Relaxed structures from a DFT study of interstitial As in Ga2O3 (C2/m)

They can include metastable forms and reference structures, such as a clean host or a free molecule. Learned potentials proposed many of the starting structures, and made any amorphous part.

A periodic cell (AsGa32O48, atomic moments summing to 0.7 μB), relaxed in r2SCAN:
81
Lattice="7.5168 1.5199 -5.6385 -6.1282 7.5993 -0.0024 4.7396 7.5993 5.6432" pbc="T T T"
O 3.47 6.056 -5.252
Ga 5.358 3.022 -4.626
Ga 5.354 6.058 -4.602
O 7.241 2.991 -4.33
O 1.111 7.564 -4.263
Ga 8.18 4.548 -4.015
Ga 2.116 6.055 -3.977
Ga 2.113 9.094 -3.983
O 4.999 1.499 -3.486
O 5.075 4.537 -3.445
O 4.97 7.531 -3.433
O 4.769 10.197 -3.2
O 2.69 3.024 -2.265
O 2.592 6.081 -2.217
O 8.632 7.586 -2.175
O 2.346 9.141 -2.164
O 7.907 4.508 -2.093
Ga 5.761 4.638 -1.77
Ga -0.708 8.989 -1.752
Ga -0.727 6.028 -1.684
Ga 5.408 7.706 -1.678
Ga 5.496 13.71 -1.557
O 0.314 4.559 -1.508
Ga 5.473 10.666 -1.546
O 0.283 7.522 -1.354
O 6.475 9.159 -1.297
O 6.519 12.18 -1.323
O 6.365 6.252 -1.167
Ga 2.174 1.524 -1.082
Ga 2.233 4.542 -1.106
Ga 8.269 6.115 -0.983
Ga 2.185 7.573 -1.047
Ga 8.363 9.105 -1.004
O 0.017 10.54 -1.044
Ga 2.097 10.605 -0.938
O 4.202 4.684 -0.447
O 4.07 7.682 -0.376
O -2.021 8.997 -0.391
O 10.251 9.063 -0.369
O 4.066 13.645 -0.362
O -2.004 6.076 -0.327
O 4.044 10.679 -0.349
O 1.754 3.038 0.034
O 2.058 6.074 0.319
O -4.076 7.586 0.353
O 8.186 7.614 0.395
O 2.036 9.116 0.366
O 8.225 10.641 0.377
Ga -1.533 10.661 0.42
O 2.036 12.182 0.4
Ga 3.972 6.151 0.978
Ga 3.936 9.156 1.046
Ga 3.954 15.174 1.018
Ga -2.166 7.53 1.051
Ga 3.932 12.158 1.061
O -0.266 4.595 1.344
O 5.848 12.144 1.347
O -0.253 7.625 1.424
O 5.845 9.139 1.363
O 5.849 6.086 1.488
O -0.082 10.66 1.595
Ga 0.758 6.083 1.665
Ga 6.838 7.627 1.684
Ga 6.872 10.641 1.651
Ga 0.831 9.077 1.765
Ga 0.828 12.241 1.789
As -3.091 10.657 2.146
O 3.537 7.652 2.156
O 3.536 10.65 2.205
O 3.544 13.683 2.189
O 3.44 4.992 2.4
O 1.232 15.207 3.442
O 1.285 9.099 3.514
O 1.295 12.201 3.534
Ga 4.022 7.554 3.918
Ga 4.092 10.611 3.965
O 5.033 9.055 4.141
O -1.036 13.705 4.334
Ga 0.899 10.644 4.63
Ga 0.847 13.712 4.646
O 2.775 10.63 5.291

A periodic cell (AsGa32O48, charge -1), relaxed in r2SCAN:
81
Lattice="7.5168 1.5199 -5.6385 -6.1282 7.5993 -0.0024 4.7396 7.5993 5.6432" pbc="T T T"
O 3.395 6.098 -5.29
Ga 5.334 6.04 -4.659
Ga 5.233 3.06 -4.57
Ga 1.906 9.112 -4.503
O 7.129 3.108 -4.414
O 1.008 7.518 -4.391
Ga 8.244 4.518 -3.959
Ga 2.115 6.101 -3.934
O 5.135 7.493 -3.531
O 4.977 1.509 -3.443
O 4.901 4.573 -3.439
As 2.573 9.116 -2.354
O 2.56 3.008 -2.235
O 2.553 5.964 -2.162
O 8.708 7.63 -2.206
O 2.536 12.262 -2.19
O 4.268 9.131 -2.059
Ga 5.359 4.627 -1.673
Ga -0.722 6.037 -1.679
Ga 5.374 7.676 -1.653
Ga -0.699 9.118 -1.668
Ga 5.377 10.593 -1.657
Ga 5.402 13.673 -1.633
O 0.274 4.518 -1.377
O 0.237 7.56 -1.364
O 0.207 10.697 -1.377
O 6.377 6.124 -1.35
O 6.523 9.134 -1.287
O 6.382 12.147 -1.35
Ga 2.257 1.488 -1.128
Ga 8.295 6.153 -1.052
Ga 2.166 4.471 -1.026
Ga 8.352 9.145 -1.042
Ga 2.131 7.415 -0.875
Ga 2.104 10.824 -0.89
O -2.045 6.048 -0.404
O -2.034 9.109 -0.405
O 4.046 13.698 -0.36
O 4.055 4.55 -0.341
O 10.209 9.127 -0.346
O 4.084 7.477 -0.211
O 4.089 10.77 -0.215
O -4.042 7.587 0.192
O 2.028 2.989 0.337
O 1.968 5.994 0.407
O 8.146 7.612 0.363
O 8.14 10.656 0.392
O 1.991 12.249 0.388
O 2.001 9.134 0.466
Ga -2.165 10.68 0.985
Ga 3.858 15.171 1.046
Ga 3.894 6.074 1.101
Ga -2.2 7.603 1.081
Ga 3.861 9.137 1.058
Ga 3.935 12.171 1.085
O -0.275 4.494 1.336
O -0.261 10.672 1.337
O 5.8 6.083 1.426
O -0.288 7.602 1.362
O 5.768 9.134 1.403
O 5.83 12.199 1.425
Ga 6.772 7.617 1.613
Ga 6.771 10.654 1.65
Ga 0.613 6.045 1.703
Ga 0.66 9.132 1.73
Ga 0.676 12.186 1.692
O -2.388 9.235 2.106
O 3.567 4.562 2.223
O 3.475 7.603 2.23
O 3.519 13.664 2.208
O 3.529 10.65 2.261
O 1.208 15.183 3.347
O 1.155 12.142 3.444
O 1.179 9.158 3.476
Ga 3.989 7.582 3.95
Ga 4.017 10.591 4.014
O 5.042 9.07 4.264
O -1.098 13.69 4.264
Ga 0.849 13.675 4.53
Ga 0.756 10.652 4.62
O 2.652 10.645 5.277

A periodic cell (AsGa32O48, charge -1), relaxed in r2SCAN:
81
Lattice="7.5168 1.5199 -5.6385 -6.1282 7.5993 -0.0024 4.7396 7.5993 5.6432" pbc="T T T"
O 3.376 6.117 -5.221
Ga 5.279 3.102 -4.607
Ga 5.273 6.089 -4.573
O 7.194 3.067 -4.296
O 1.052 7.617 -4.16
Ga 2.053 9.152 -3.967
Ga 2.149 6.166 -3.854
O 4.874 1.591 -3.513
O 4.881 7.629 -3.465
O 4.901 4.582 -3.422
O 2.682 12.145 -2.326
O 8.679 7.613 -2.228
O 2.588 9.123 -2.211
O 2.656 3.029 -2.144
O 2.664 6.133 -2.119
Ga -0.77 9.025 -1.758
Ga 5.49 4.523 -1.664
Ga 5.335 7.573 -1.696
Ga 5.375 10.547 -1.736
Ga -0.683 6.048 -1.594
O 6.385 6.114 -1.555
O 0.243 10.528 -1.549
O 6.351 9.061 -1.356
O 0.424 4.586 -1.252
O 0.305 7.585 -1.326
Ga 8.305 6.055 -1.151
Ga 8.257 9.101 -1.052
Ga 2.123 10.652 -1.118
Ga 2.187 1.531 -1.014
Ga 2.291 4.572 -1.014
Ga 2.183 7.627 -0.994
O 6.107 12.081 -1.035
O 4.153 4.556 -0.35
O -2.106 6.064 -0.36
O -2.038 9.063 -0.386
O 10.146 9.218 -0.393
O 4.051 10.543 -0.381
O 4.141 13.799 -0.438
O 4.082 7.606 -0.325
O 1.641 12.163 -0.096
O 8.123 7.615 0.297
O 1.998 9.095 0.333
O 2.092 3.042 0.367
O 2.071 6.066 0.396
O -4.118 7.633 0.384
O 8.109 10.657 0.368
Ga 4.443 12.193 0.499
Ga 3.956 6.053 1.048
Ga -2.206 7.585 0.999
Ga -2.169 10.631 1.019
Ga 3.903 15.279 0.959
Ga 3.903 9.052 1.052
O -0.322 4.559 1.348
O 5.849 6.111 1.338
O -0.288 10.62 1.305
O -0.306 7.577 1.371
O 5.825 9.156 1.423
Ga 0.71 3.052 1.602
Ga 0.697 6.066 1.644
Ga 0.715 12.162 1.594
O 5.972 12.189 1.592
Ga 6.846 7.615 1.663
Ga 0.691 9.114 1.656
Ga 6.902 10.614 1.759
O -2.524 9.105 2.149
O 3.651 4.54 2.203
O 3.566 7.517 2.206
As 2.971 12.185 2.295
O 3.264 10.113 2.45
O 3.351 14.187 2.401
O 0.882 9.147 3.48
O 1.044 15.209 3.465
O 0.322 12.13 3.562
Ga -1.796 12.248 3.881
Ga 3.983 7.756 3.959
Ga 4.018 10.744 4.048
O 5.036 9.221 4.335
O -1.212 13.878 4.475
Ga 0.652 10.625 4.701
Ga 0.702 13.724 4.654
O 2.608 10.687 5.301

A periodic cell (AsGa32O48, atomic moments summing to 0.7 μB), relaxed in r2SCAN:
81
Lattice="7.5168 1.5199 -5.6385 -6.1282 7.5993 -0.0024 4.7396 7.5993 5.6432" pbc="T T T"
O 3.383 6.112 -5.25
Ga 5.283 3.088 -4.603
Ga 5.276 6.09 -4.585
O 7.191 3.07 -4.282
O 1.071 7.615 -4.163
Ga 8.215 4.574 -3.993
Ga 2.059 9.157 -3.965
Ga 2.178 6.17 -3.859
O 4.884 1.584 -3.49
O 4.886 7.614 -3.457
O 4.879 4.581 -3.441
O 2.641 12.152 -2.266
O 8.674 7.611 -2.22
O 2.575 9.136 -2.203
O 2.63 3.029 -2.134
O 2.641 6.129 -2.114
Ga 5.369 10.52 -1.759
Ga 5.433 4.541 -1.681
Ga 5.359 7.56 -1.688
Ga -0.763 9.083 -1.729
Ga -0.677 6.119 -1.567
O 6.395 6.089 -1.508
O 0.246 10.586 -1.501
O 6.367 9.056 -1.363
O 0.346 4.589 -1.332
O 0.309 7.634 -1.315
Ga 8.314 6.073 -1.106
Ga 8.269 9.104 -1.051
Ga 2.125 10.65 -1.082
O 6.1 12.07 -1.053
Ga 2.191 1.515 -1.016
Ga 2.24 4.572 -1.017
Ga 2.194 7.639 -1
O 4.158 13.812 -0.451
O 4.116 4.561 -0.356
O -2.105 6.055 -0.369
O -2.051 9.075 -0.378
O 10.157 9.208 -0.379
O 4.065 10.527 -0.392
O 4.082 7.607 -0.33
O 1.708 12.166 0.034
O 8.143 7.603 0.314
O 2.05 3.052 0.367
O 2.035 6.067 0.382
O -4.113 7.622 0.381
O 2.007 9.115 0.35
O 8.122 10.644 0.359
Ga 4.556 12.189 0.417
Ga 3.92 6.068 1.034
Ga -2.218 7.585 1.01
Ga 3.921 9.058 1.047
Ga -2.206 10.633 1.006
Ga 3.931 15.28 0.974
O -0.326 4.557 1.341
O 5.816 6.125 1.342
O -0.324 10.6 1.307
O -0.324 7.575 1.371
O 5.835 9.153 1.418
Ga 0.614 12.156 1.62
O 6.008 12.188 1.588
Ga 0.682 6.067 1.657
Ga 6.845 7.611 1.661
Ga 0.678 9.104 1.65
Ga 6.921 10.605 1.758
O -2.568 9.11 2.144
As 3.002 12.186 2.137
O 3.637 4.549 2.19
O 3.536 7.541 2.201
O 3.34 10.206 2.432
O 3.394 14.123 2.394
O 0.92 9.149 3.468
O 0.35 12.115 3.54
O 1.075 15.195 3.457
Ga -1.809 12.248 3.864
Ga 3.976 7.716 3.956
Ga 4.038 10.676 4.087
O 5.042 9.169 4.337
O -1.195 13.859 4.46
Ga 0.71 13.722 4.649
Ga 0.663 10.612 4.693
O 2.611 10.688 5.287

A periodic cell (AsGa32O48, charge +2, atomic moments summing to 0.8 μB), relaxed in r2SCAN:
81
Lattice="7.5168 1.5199 -5.6385 -6.1282 7.5993 -0.0024 4.7396 7.5993 5.6432" pbc="T T T"
O 3.412 6.103 -5.331
Ga 5.314 3.084 -4.602
Ga 5.308 6.085 -4.595
O 7.202 3.081 -4.208
O 1.08 7.593 -4.234
Ga 2.059 9.146 -3.984
Ga 8.225 4.579 -3.896
Ga 2.246 6.187 -3.898
O 4.903 1.6 -3.442
O 4.867 4.582 -3.44
O 4.877 7.581 -3.434
O 8.699 7.616 -2.206
O 2.55 9.132 -2.215
O 2.602 3.018 -2.114
O 2.608 6.128 -2.131
O 2.547 12.18 -2.092
Ga 5.429 10.51 -1.833
Ga 5.369 4.561 -1.682
Ga 5.364 7.555 -1.667
Ga -0.748 9.159 -1.675
O 0.263 4.586 -1.45
Ga -0.681 6.171 -1.541
O 6.39 6.063 -1.362
O 6.397 9.051 -1.381
O 0.299 7.679 -1.342
O 0.255 10.667 -1.328
O 6.154 12.164 -1.234
Ga 2.158 10.6 -1.06
Ga 2.176 1.485 -1.023
Ga 2.17 4.574 -1.041
Ga 8.275 6.148 -1.041
Ga 2.18 7.645 -1.03
Ga 8.303 9.125 -1.048
O 4.058 4.566 -0.355
O -2.076 9.083 -0.366
O 10.204 9.155 -0.354
O 4.12 10.534 -0.435
O 4.1 13.789 -0.415
O -2.068 6.067 -0.336
O 4.053 7.628 -0.337
O 1.963 6.092 0.34
O -4.134 7.579 0.346
O 8.138 7.598 0.345
O 8.161 10.627 0.331
Ga 4.819 12.153 0.27
O 1.965 3.05 0.362
O 2.011 9.171 0.351
O 1.842 12.168 0.56
Ga 3.821 6.108 0.993
Ga -2.252 7.57 1.024
Ga -2.301 10.602 0.957
Ga 3.924 15.302 1.039
Ga 3.93 9.066 1.05
O -0.311 4.555 1.395
O 5.707 6.158 1.359
O -0.348 7.597 1.387
O 5.83 9.168 1.419
O -0.451 10.56 1.417
O 6.131 12.173 1.528
Ga 0.674 9.113 1.649
Ga 0.662 6.091 1.677
Ga 6.803 7.607 1.665
Ga 0.319 12.158 1.692
Ga 7.001 10.57 1.763
As 3.143 12.171 1.885
O 3.507 4.552 2.117
O -2.7 9.096 2.133
O 3.472 7.58 2.202
O 3.339 10.329 2.405
O 3.366 14.016 2.38
O 0.964 12.129 3.427
O 1.103 15.19 3.438
O 0.974 9.152 3.458
Ga -2.152 12.286 3.826
Ga 4 7.629 3.953
Ga 4.058 10.608 4.115
O 5.03 9.1 4.326
O -1.133 13.715 4.25
Ga 0.755 10.637 4.646
Ga 0.768 13.693 4.598
O 2.667 10.663 5.319

A periodic cell (AsGa64O96, charge -1), relaxed in r2SCAN:
161
Lattice="0 -12.1589 0 10.8679 0 5.6456 -2.7772 -6.0795 11.2817" pbc="T T T"
Ga 0.542 -12.158 1.157
O -0.296 -7.606 1.373
O -0.295 -4.553 1.372
Ga 0.723 -9.123 1.681
Ga 0.683 -6.079 1.666
Ga 0.724 -3.035 1.681
O 3.771 -10.537 2.108
O 3.77 -1.627 2.106
O 3.584 -7.596 2.213
O 3.584 -4.568 2.212
As 1.215 -12.159 3.31
O 1.183 -6.082 3.424
O 1.165 -9.023 3.454
O 1.167 -3.141 3.454
O 2.915 -12.161 3.595
Ga 4.023 -10.697 3.989
Ga 4.046 -7.619 3.989
Ga 4.044 -4.546 3.989
Ga 4.024 -1.468 3.986
O 5.168 -12.162 4.34
O 5.033 -9.142 4.282
O 5.032 -6.082 4.27
O 5.032 -3.022 4.281
Ga 6.997 -12.161 4.571
Ga 6.931 -9.119 4.584
Ga 0.818 -7.551 4.601
Ga 6.934 -6.081 4.603
Ga 0.816 -4.613 4.6
Ga 6.931 -3.043 4.584
Ga 0.762 -13.862 4.767
Ga 0.754 -10.46 4.768
O 8.848 -12.161 5.272
O 8.809 -9.098 5.271
O 2.714 -7.576 5.301
O 8.838 -6.082 5.29
O 2.713 -4.588 5.301
O 8.809 -3.066 5.272
O 2.735 -13.812 5.438
O 2.735 -10.511 5.439
O 6.789 -10.629 6.012
O 6.782 -7.591 5.989
O 0.648 -6.083 5.98
O 6.783 -4.572 5.989
O 6.79 -1.534 6.011
O 0.649 -12.16 6.143
O 0.612 -9.043 6.053
O 0.612 -3.121 6.053
Ga 2.521 -12.16 6.731
Ga 8.613 -10.611 6.696
Ga 2.578 -9.108 6.742
Ga 8.672 -7.597 6.668
Ga 2.576 -6.081 6.672
Ga 8.672 -4.566 6.67
Ga 2.578 -3.054 6.743
Ga 8.614 -1.551 6.694
O 10.505 -10.558 6.864
O 10.507 -1.601 6.866
O -1.698 -13.676 7.046
O -1.698 -10.654 7.045
O -1.716 -7.601 7.015
O 4.479 -6.081 7.038
O -1.715 -4.57 7.015
O 4.435 -12.159 7.066
O 4.484 -9.097 7.076
O 4.485 -3.064 7.075
Ga -0.737 -15.21 7.332
Ga 5.443 -13.678 7.306
Ga 5.442 -10.64 7.306
Ga -0.738 -9.12 7.332
Ga 5.489 -7.589 7.326
Ga -0.705 -6.086 7.252
Ga 5.489 -4.572 7.325
Ga -0.697 -12.165 7.386
O 8.35 -12.161 7.848
O 8.276 -9.092 7.846
O 2.199 -7.585 7.842
O 8.297 -6.082 7.832
O 2.2 -4.578 7.842
O 8.278 -3.07 7.846
O 2.168 -13.694 7.911
O 2.167 -10.627 7.912
O -0.168 -6.086 8.988
O -0.213 -15.182 9.079
O 5.948 -13.679 9.079
O -0.237 -12.166 9.148
O 5.948 -10.646 9.079
O -0.215 -9.148 9.079
O 5.966 -7.6 9.096
O 5.966 -4.568 9.095
Ga 8.773 -12.163 9.639
Ga 8.736 -9.089 9.616
Ga 2.692 -7.599 9.604
Ga 8.752 -6.084 9.606
Ga 2.693 -4.57 9.605
Ga 8.739 -3.073 9.616
Ga 2.671 -13.681 9.656
Ga 2.67 -10.648 9.655
O 3.677 -15.202 9.9
O 3.672 -12.164 9.943
O 3.677 -9.126 9.9
O 9.759 -7.588 9.917
O 3.692 -6.085 9.884
O 9.758 -4.578 9.916
O 9.708 -13.719 9.953
O 9.703 -10.604 9.952
Ga -0.504 -16.729 10.165
Ga 5.568 -15.201 10.238
Ga 5.58 -12.163 10.236
Ga 5.567 -9.127 10.24
Ga -0.507 -7.601 10.167
Ga -0.587 -13.69 10.282
Ga -0.588 -10.641 10.281
Ga 5.575 -6.084 10.251
O 1.348 -16.712 10.866
O 7.435 -15.211 10.947
O 1.322 -13.67 10.944
O 7.45 -12.164 10.949
O 1.321 -10.657 10.944
O 7.434 -9.117 10.948
O 1.347 -7.616 10.864
O 7.446 -6.085 10.937
O -0.674 -6.084 11.474
O -0.736 -15.209 11.632
O 5.411 -13.673 11.635
O 5.411 -10.656 11.636
O -0.737 -9.117 11.629
O 5.386 -7.61 11.633
O 5.387 -4.559 11.632
O -0.741 -12.163 11.667
Ga 1.205 -15.156 12.283
Ga 7.275 -13.682 12.338
Ga 7.275 -10.647 12.339
Ga 1.203 -9.166 12.28
Ga 7.25 -7.613 12.325
Ga 7.252 -4.557 12.324
Ga 1.154 -12.162 12.368
Ga 1.186 -6.081 12.359
O 3.123 -15.163 12.608
O 3.121 -9.164 12.608
O 3.102 -6.083 12.623
O 3.073 -12.163 12.66
Ga 4.052 -16.706 12.948
Ga 4.049 -7.621 12.947
Ga 4.094 -13.662 12.953
Ga 4.093 -10.665 12.954
O 6.919 -15.203 13.501
O 6.904 -12.165 13.5
O 6.919 -9.127 13.501
O 6.871 -6.085 13.458
O 4.577 -16.7 14.707
O 4.534 -13.67 14.727
O 4.535 -10.652 14.727
O 4.577 -7.623 14.706
Ga 7.369 -6.084 15.202
Ga 7.391 -15.221 15.279
Ga 7.39 -12.166 15.268
Ga 7.39 -9.109 15.28
O 8.411 -16.749 15.514
O 8.408 -7.58 15.514
O 8.379 -13.691 15.56
O 8.378 -10.639 15.559

A periodic cell (AsGa64O96, charge +1), relaxed in r2SCAN:
161
Lattice="0 -12.1589 0 10.8679 0 5.6456 -2.7772 -6.0795 11.2817" pbc="T T T"
O -0.307 -7.586 1.387
O -0.307 -4.552 1.386
Ga 0.406 -12.15 1.712
Ga 0.705 -9.096 1.667
Ga 0.691 -6.069 1.659
Ga 0.707 -3.043 1.666
As 3.06 -12.15 1.923
O 3.567 -7.543 2.191
O 3.567 -4.598 2.193
O 3.513 -10.263 2.368
O 3.514 -1.877 2.367
O 1.157 -6.071 3.431
O 0.78 -12.151 3.515
O 1.096 -9.122 3.453
O 1.099 -3.02 3.452
Ga 4.034 -7.583 3.954
Ga 4.035 -4.562 3.955
Ga 4.069 -10.571 4.102
Ga 4.071 -1.573 4.102
O 5.024 -12.151 4.234
O 5.062 -9.062 4.349
O 5.026 -6.073 4.297
O 5.061 -3.083 4.353
Ga 0.717 -13.688 4.636
Ga 6.937 -12.15 4.649
Ga 0.716 -10.614 4.638
Ga 6.951 -9.074 4.65
Ga 0.78 -7.589 4.574
Ga 6.935 -6.072 4.619
Ga 0.78 -4.553 4.573
Ga 6.95 -3.069 4.649
O 2.683 -7.604 5.245
O 2.682 -4.542 5.246
O 2.656 -13.655 5.299
O 8.814 -12.152 5.332
O 2.655 -10.647 5.3
O 8.809 -9.086 5.328
O 8.817 -6.072 5.319
O 8.809 -3.058 5.327
O 0.606 -12.15 6.05
O 6.735 -10.641 6.037
O 0.612 -9.114 5.999
O 6.759 -7.57 6.023
O 0.622 -6.073 5.975
O 6.759 -4.573 6.022
O 0.612 -3.029 5.997
O 6.734 -1.504 6.037
Ga 2.504 -9.13 6.645
Ga 2.52 -6.071 6.588
Ga 2.503 -3.011 6.645
Ga 2.481 -12.15 6.711
Ga 8.596 -10.609 6.721
Ga 8.654 -7.58 6.715
Ga 8.654 -4.563 6.715
Ga 8.594 -1.536 6.722
O 4.404 -12.153 7.018
O 10.491 -10.555 7.014
O 4.406 -9.114 7.04
O -1.689 -7.576 7.049
O -1.688 -4.562 7.047
O 4.404 -3.031 7.042
O 10.49 -1.586 7.015
O -1.726 -13.672 7.064
O -1.724 -10.628 7.063
O 4.39 -6.069 7.062
Ga -0.713 -15.184 7.309
Ga 5.402 -13.671 7.346
Ga -0.73 -12.151 7.34
Ga 5.402 -10.636 7.345
Ga -0.715 -9.114 7.309
Ga 5.413 -7.589 7.301
Ga -0.666 -6.068 7.328
Ga 5.415 -4.552 7.301
O 2.13 -7.586 7.757
O 2.121 -4.555 7.756
O 2.142 -13.681 7.855
O 8.334 -12.152 7.877
O 2.143 -10.62 7.855
O 8.225 -9.084 7.868
O 8.272 -6.072 7.871
O 8.223 -3.06 7.869
O -0.234 -15.181 9.079
O 5.929 -13.666 9.096
O -0.223 -12.15 9.099
O 5.926 -10.637 9.097
O -0.235 -9.12 9.079
O 5.8 -7.564 9.098
O -0.207 -6.071 9.123
O 5.815 -4.579 9.098
Ga 2.68 -7.688 9.457
Ga 2.673 -4.452 9.456
Ga 2.638 -13.649 9.615
Ga 2.637 -10.653 9.615
Ga 8.73 -9.089 9.627
Ga 8.757 -6.072 9.635
Ga 8.73 -3.055 9.626
Ga 8.756 -12.151 9.666
O 3.662 -15.152 9.885
O 3.652 -12.151 9.9
O 3.66 -9.151 9.895
O 9.743 -7.587 9.927
O 9.744 -4.557 9.925
O 9.68 -13.704 9.987
O 9.68 -10.599 9.988
O 3.432 -6.068 10.067
Ga -0.626 -16.683 10.229
Ga -0.607 -13.667 10.24
Ga -0.606 -10.634 10.239
Ga -0.626 -7.617 10.228
Ga 5.559 -15.184 10.252
Ga 5.555 -12.152 10.262
Ga 5.557 -9.12 10.254
Ga 5.529 -6.073 10.29
O 1.363 -16.586 10.815
O 1.366 -7.712 10.814
O 1.313 -13.656 10.925
O 1.312 -10.644 10.926
O 7.428 -6.073 10.942
O 7.423 -15.211 10.952
O 7.421 -12.152 10.969
O 7.422 -9.094 10.953
O -0.74 -15.203 11.631
O 5.377 -13.669 11.643
O -0.759 -12.15 11.628
O 5.378 -10.635 11.644
O -0.738 -9.096 11.631
O 5.397 -7.606 11.627
O -0.984 -6.071 11.625
Ga 1.939 -6.07 11.63
O 5.398 -4.542 11.623
Ga 1.196 -15.108 12.304
Ga 7.25 -13.671 12.35
Ga 1.146 -12.149 12.313
Ga 1.197 -9.191 12.303
Ga 7.287 -7.589 12.334
Ga 7.288 -4.558 12.332
Ga 7.25 -10.634 12.351
O 3.106 -15.2 12.673
O 3.062 -12.151 12.656
O 3.106 -9.102 12.678
O 3.352 -6.071 12.801
Ga 4.216 -16.631 13.045
Ga 4.069 -13.654 12.97
Ga 4.069 -10.648 12.97
Ga 4.214 -7.669 13.046
O 6.856 -15.204 13.497
O 6.871 -12.153 13.51
O 6.858 -9.101 13.498
O 6.863 -6.072 13.493
O 4.536 -13.66 14.742
O 4.536 -10.643 14.742
O 4.572 -16.682 14.819
O 4.572 -7.619 14.821
Ga 7.34 -15.186 15.273
Ga 7.356 -12.152 15.28
Ga 7.342 -9.118 15.275
Ga 7.341 -6.072 15.274
O 8.344 -16.706 15.533
O 8.344 -7.597 15.534
O 8.355 -13.675 15.559
O 8.356 -10.629 15.56

A periodic cell (AsGa64O96, charge +3), relaxed in r2SCAN:
161
Lattice="0 -12.1589 0 10.8679 0 5.6456 -2.7772 -6.0795 11.2817" pbc="T T T"
Ga -0.029 -12.124 0.398
O -0.292 -7.655 1.389
O -0.322 -4.604 1.37
Ga 0.593 -3.059 1.646
Ga 0.682 -9.208 1.672
Ga 0.687 -6.124 1.668
O 3.632 -10.667 2.161
O 3.543 -7.59 2.215
O 3.549 -4.498 2.189
As 1.845 -0.978 2.155
O 3.644 -1.305 2.302
O 1.202 -9.145 3.429
O 1.186 -6.092 3.433
O 1.374 -12.152 3.486
O 1.083 -3.065 3.466
Ga 4.023 -10.603 3.969
Ga 4.04 -7.582 3.989
Ga 4.018 -4.546 3.971
O 5.042 -9.106 4.247
O 5.028 -6.056 4.244
O 5.061 -3.039 4.24
Ga 4.141 -1.49 4.182
O 5.063 -12.1 4.283
Ga 6.939 -12.129 4.63
Ga 0.816 -10.594 4.634
Ga 6.944 -9.089 4.596
Ga 0.832 -7.607 4.581
Ga 6.941 -6.078 4.581
Ga 0.809 -4.6 4.609
Ga 6.965 -3.06 4.585
Ga 0.735 -13.746 4.749
O 2.682 -13.706 5.307
O 8.926 -12.144 5.288
O 2.703 -10.639 5.292
O 8.813 -9.114 5.318
O 2.702 -7.604 5.295
O 8.829 -6.09 5.284
O 2.694 -4.548 5.285
O 8.803 -3.06 5.305
O 0.63 -12.166 5.976
O 6.754 -10.643 6.002
O 0.643 -9.113 5.995
O 6.763 -7.595 5.98
O 0.653 -6.088 6.006
O 6.76 -4.566 5.979
O 0.624 -3.062 6.036
O 6.731 -1.502 5.992
Ga 2.515 -12.156 6.707
Ga 2.531 -9.113 6.697
Ga 8.662 -7.594 6.681
Ga 2.54 -6.09 6.682
Ga 8.637 -4.595 6.677
Ga 2.527 -3.058 6.714
Ga 8.539 -10.563 6.796
Ga 8.501 -1.592 6.782
O -1.692 -13.674 6.997
O 4.42 -12.17 7.002
O -1.69 -10.63 7.006
O 4.429 -9.119 7.018
O 4.432 -6.084 7.019
O 4.434 -3.041 7.003
O 10.386 -1.536 6.969
O 10.448 -10.664 7.073
O -1.693 -7.58 7.074
O -1.701 -4.587 7.088
Ga -0.733 -15.2 7.311
Ga 5.408 -13.681 7.343
Ga -0.71 -12.152 7.305
Ga 5.403 -10.646 7.313
Ga -0.7 -9.115 7.286
Ga 5.441 -7.602 7.293
Ga -0.657 -6.081 7.321
Ga 5.437 -4.565 7.291
O 2.146 -13.682 7.848
O 2.142 -10.638 7.841
O 8.295 -6.096 7.837
O 2.146 -4.576 7.843
O 8.2 -12.156 7.852
O 8.231 -9.063 7.898
O 2.142 -7.598 7.861
O 8.238 -3.112 7.885
O -0.238 -15.18 9.072
O 5.927 -13.673 9.091
O -0.231 -12.164 9.077
O 5.892 -10.647 9.08
O -0.223 -9.125 9.066
O 5.888 -7.605 9.068
O -0.238 -6.079 9.141
O 5.89 -4.554 9.065
Ga 2.622 -13.675 9.623
Ga 8.753 -12.157 9.611
Ga 2.651 -10.656 9.6
Ga 8.804 -9.13 9.637
Ga 2.672 -7.605 9.612
Ga 8.8 -6.097 9.592
Ga 2.704 -4.548 9.578
Ga 8.791 -3.057 9.632
O 3.643 -15.177 9.899
O 9.774 -13.67 9.871
O 3.639 -12.169 9.908
O 9.804 -10.663 9.879
O 3.619 -9.133 9.935
O 9.792 -7.612 9.934
O 3.635 -6.082 9.949
O 9.77 -4.577 9.947
Ga -0.526 -16.66 10.189
Ga 5.554 -15.19 10.226
Ga -0.598 -10.657 10.228
Ga 5.548 -9.127 10.218
Ga -0.552 -7.646 10.182
Ga 5.563 -6.08 10.209
Ga -0.594 -13.668 10.252
Ga 5.554 -12.159 10.255
O 1.335 -16.726 10.887
O 7.46 -15.18 10.933
O 1.29 -13.694 10.938
O 7.441 -12.152 10.94
O 1.304 -10.635 10.909
O 7.459 -9.143 10.926
O 7.456 -6.085 10.876
O 1.323 -7.545 10.991
O -0.759 -15.27 11.628
O 5.388 -13.678 11.649
O -0.754 -12.157 11.639
O 5.381 -10.628 11.645
O -0.755 -9.095 11.615
O 5.404 -7.635 11.593
O 5.407 -4.523 11.592
O -0.854 -6.101 11.798
Ga 1.208 -9.172 12.237
Ga 7.305 -7.633 12.221
Ga 1.473 -5.95 12.218
Ga 7.303 -4.533 12.223
Ga 1.149 -15.163 12.346
Ga 1.121 -12.154 12.341
Ga 7.261 -10.641 12.347
Ga 7.26 -13.675 12.35
O 3.025 -12.138 12.649
O 3.068 -15.204 12.664
O 3.053 -9.065 12.707
O 3.234 -6.056 12.711
Ga 4.034 -13.654 12.936
Ga 4.038 -10.626 12.938
Ga 4.176 -16.651 12.979
Ga 4.175 -7.614 12.976
O 6.777 -6.083 13.283
O 6.949 -15.244 13.506
O 6.922 -12.158 13.503
O 6.932 -9.077 13.498
O 4.53 -13.67 14.704
O 4.538 -10.637 14.701
O 4.625 -16.711 14.757
O 4.607 -7.568 14.763
Ga 7.164 -6.091 14.98
Ga 7.363 -15.235 15.296
Ga 7.392 -12.165 15.272
Ga 7.358 -9.096 15.284
O 8.375 -13.711 15.559
O 8.37 -10.614 15.556
O 8.312 -7.472 15.63
O 8.316 -16.87 15.669
